Relaxed structures: RuIrPd

Films of RuIrPd with (11-20) faces were cut to different thicknesses. Each has the bulk's composition, and bare surfaces. Indices refer to the conventional cell of the ordered crystal (P3m1). The in-plane lattice was held at the bulk's, and all atoms relaxed.

The (11-20) surface of RuIrPd (P3m1), 4.1 Å film, relaxed in r2SCAN:
18
Lattice="13.3406 0 0 0 4.6998 0 0 0 15.7016" pbc="T T F"
Pd 6.858 0.881 6.504
Pd 4.371 4.033 6.485
Ir 2.171 0.787 6.639
Ru 0.017 2.275 6.646
Ir 9.085 2.334 6.639
Ru 11.21 3.835 6.59
Ru 11.251 1.451 7.851
Pd 4.512 1.688 7.851
Ir 2.165 3.113 7.851
Pd 6.733 3.23 7.851
Ir 9.063 4.649 7.851
Ru 13.296 4.576 7.851
Ir 2.171 0.787 9.063
Ru 0.017 2.275 9.055
Ir 9.085 2.334 9.062
Ru 11.21 3.835 9.112
Pd 6.858 0.881 9.197
Pd 4.371 4.033 9.216

The (11-20) surface of RuIrPd (P3m1), 4.1 Å film, relaxed in PBEsol:
18
Lattice="13.2475 0 0 0 4.6792 0 0 0 15.7016" pbc="T T F"
Pd 6.793 0.875 6.52
Pd 4.359 4.017 6.502
Ir 2.166 0.783 6.637
Ru 0.021 2.262 6.646
Ir 9.012 2.326 6.638
Ru 11.126 3.813 6.599
Ru 11.167 1.449 7.851
Pd 4.474 1.679 7.851
Ir 2.163 3.101 7.851
Pd 6.684 3.211 7.851
Ir 8.982 4.638 7.851
Ru 13.22 4.563 7.851
Ir 2.166 0.783 9.065
Ru 0.021 2.262 9.055
Ir 9.012 2.326 9.063
Ru 11.126 3.813 9.102
Pd 6.793 0.875 9.182
Pd 4.359 4.017 9.2

The (11-20) surface of RuIrPd (P3m1), 5.4 Å film, relaxed in r2SCAN:
24
Lattice="13.3406 0 0 0 4.6998 0 0 0 17.0523" pbc="T T F"
Pd 4.431 4.033 6.426
Pd 6.812 0.885 6.462
Ir 9.021 2.355 6.75
Ru 11.222 3.743 6.652
Ir 2.166 0.786 6.765
Ru 0.044 2.255 6.758
Ir 2.263 3.136 7.636
Ru 13.322 4.604 7.738
Ir 9.031 4.698 7.662
Ru 11.185 1.48 7.84
Pd 4.505 1.664 7.785
Pd 6.742 3.258 7.78
Ru 11.185 3.83 9.213
Pd 6.742 0.908 9.273
Ru 13.322 2.254 9.314
Pd 4.505 4.014 9.267
Ir 2.263 0.786 9.416
Ir 9.031 2.348 9.391
Ir 9.021 0.005 10.303
Ir 2.166 3.136 10.287
Ru 0.044 4.605 10.294
Ru 11.222 1.393 10.401
Pd 4.431 1.683 10.626
Pd 6.812 3.235 10.59

The (11-20) surface of RuIrPd (P3m1), 5.4 Å film, relaxed in PBEsol:
24
Lattice="13.2475 0 0 0 4.6792 0 0 0 17.0523" pbc="T T F"
Pd 6.756 0.867 6.491
Pd 4.409 4.009 6.46
Ru 11.144 3.746 6.649
Ru 0.034 2.253 6.746
Ir 8.959 2.342 6.734
Ir 2.163 0.787 6.757
Ir 2.238 3.123 7.656
Ir 8.964 4.674 7.689
Ru 11.102 1.48 7.85
Pd 4.469 1.653 7.795
Pd 6.7 3.224 7.787
Ru 13.24 4.596 7.758
Ru 11.102 3.819 9.203
Pd 6.7 0.885 9.265
Ru 13.24 2.256 9.295
Pd 4.469 3.992 9.257
Ir 2.238 0.784 9.396
Ir 8.964 2.335 9.364
Ir 8.959 0.003 10.318
Ir 2.163 3.127 10.295
Ru 0.034 4.592 10.306
Ru 11.144 1.406 10.404
Pd 4.409 1.67 10.592
Pd 6.756 3.207 10.561

The (11-20) surface of RuIrPd (P3m1), 6.8 Å film, relaxed in r2SCAN:
30
Lattice="13.3406 0 0 0 4.6998 0 0 0 18.4031" pbc="T T F"
Pd 6.88 0.853 6.446
Pd 4.378 3.982 6.438
Ru 11.223 3.845 6.603
Ir 2.17 0.78 6.666
Ru 0.002 2.303 6.674
Ir 9.085 2.369 6.667
Pd 4.496 1.61 7.745
Pd 6.743 3.199 7.738
Ir 9.043 0 7.804
Ru 11.226 1.49 7.842
Ir 2.174 3.105 7.79
Ru 0.003 4.635 7.809
Ir 2.215 0.765 9.202
Pd 6.761 0.846 9.202
Ru 13.311 2.343 9.202
Ir 9.074 2.357 9.202
Pd 4.467 3.921 9.202
Ru 11.172 3.924 9.202
Ir 9.043 0 10.599
Ru 11.226 1.49 10.561
Ir 2.174 3.105 10.613
Ru 0.003 4.635 10.594
Pd 4.496 1.61 10.658
Pd 6.743 3.199 10.665
Ir 2.17 0.78 11.737
Ru 0.002 2.303 11.729
Ir 9.085 2.369 11.736
Ru 11.223 3.845 11.8
Pd 6.88 0.853 11.957
Pd 4.378 3.982 11.965

The (11-20) surface of RuIrPd (P3m1), 6.8 Å film, relaxed in PBEsol:
30
Lattice="13.2475 0 0 0 4.6792 0 0 0 18.4031" pbc="T T F"
Pd 6.813 0.836 6.48
Pd 4.364 3.97 6.474
Ru 11.137 3.829 6.612
Ir 2.163 0.782 6.672
Ru 0.004 2.3 6.68
Ir 9.013 2.351 6.67
Pd 4.463 1.606 7.762
Ir 2.173 3.099 7.807
Pd 6.699 3.173 7.756
Ru 0.006 4.624 7.825
Ir 8.969 4.675 7.819
Ru 11.141 1.486 7.851
Ir 2.206 0.765 9.202
Pd 6.709 0.833 9.202
Ir 8.998 2.342 9.202
Ru 13.233 2.332 9.202
Pd 4.446 3.908 9.202
Ru 11.095 3.902 9.202
Ru 11.141 1.486 10.552
Pd 4.463 1.606 10.641
Ir 2.173 3.099 10.596
Pd 6.699 3.173 10.647
Ru 0.006 4.624 10.578
Ir 8.969 4.675 10.584
Ir 2.163 0.782 11.731
Ru 0.004 2.3 11.723
Ir 9.013 2.351 11.733
Ru 11.137 3.829 11.791
Pd 6.813 0.836 11.923
Pd 4.364 3.97 11.929

The (11-20) surface of RuIrPd (P3m1), 8.1 Å film, relaxed in r2SCAN:
36
Lattice="13.3406 0 0 0 4.6998 0 0 0 19.7539" pbc="T T F"
Pd 6.924 0.855 6.404
Pd 4.333 3.97 6.403
Ru 11.205 3.84 6.608
Ir 2.178 0.788 6.662
Ru 0.027 2.305 6.697
Ir 9.079 2.381 6.672
Pd 4.517 1.598 7.717
Pd 6.737 3.205 7.697
Ru 11.236 1.494 7.827
Ru 13.334 4.641 7.81
Ir 9.043 0.012 7.863
Ir 2.178 3.114 7.876
Ir 2.195 0.772 9.202
Pd 6.761 0.833 9.178
Ru 13.315 2.333 9.214
Ir 9.057 2.351 9.21
Pd 4.475 3.904 9.177
Ru 11.19 3.904 9.185
Ir 9.057 0.001 10.544
Ru 13.315 4.682 10.54
Pd 4.475 1.555 10.577
Ru 11.19 1.554 10.569
Ir 2.195 3.122 10.552
Pd 6.761 3.183 10.576
Ir 2.178 0.765 11.878
Ru 13.334 2.292 11.944
Ir 9.043 2.361 11.89
Ru 11.236 3.844 11.927
Pd 4.517 3.948 12.037
Pd 6.737 0.855 12.057
Ir 9.079 0.031 13.082
Ru 11.205 1.49 13.146
Ir 2.178 3.138 13.092
Ru 0.027 4.655 13.057
Pd 4.333 1.62 13.351
Pd 6.924 3.205 13.35

The (11-20) surface of RuIrPd (P3m1), 8.1 Å film, relaxed in PBEsol:
36
Lattice="13.2475 0 0 0 4.6792 0 0 0 19.7539" pbc="T T F"
Pd 6.848 0.838 6.446
Pd 4.329 3.961 6.446
Ru 11.123 3.826 6.617
Ir 2.17 0.785 6.67
Ru 0.026 2.299 6.7
Ir 9.006 2.362 6.675
Pd 4.479 1.597 7.744
Pd 6.694 3.178 7.727
Ru 11.148 1.492 7.842
Ru 0 4.63 7.828
Ir 8.971 0.005 7.866
Ir 2.174 3.104 7.877
Ir 2.19 0.772 9.212
Pd 6.712 0.821 9.187
Ir 8.983 2.338 9.218
Ru 13.233 2.325 9.214
Pd 4.449 3.894 9.188
Ru 11.11 3.885 9.189
Ir 2.19 3.112 10.542
Ir 8.983 4.678 10.536
Ru 13.233 4.664 10.54
Ru 11.11 1.545 10.565
Pd 4.449 1.554 10.565
Pd 6.712 3.161 10.567
Ir 2.174 0.765 11.877
Ru 0 2.29 11.926
Ir 8.971 2.344 11.888
Ru 11.148 3.832 11.912
Pd 6.694 0.838 12.027
Pd 4.479 3.937 12.01
Ir 9.006 0.022 13.079
Ru 11.123 1.487 13.137
Ir 2.17 3.125 13.084
Ru 0.026 4.638 13.053
Pd 4.329 1.622 13.308
Pd 6.848 3.178 13.308
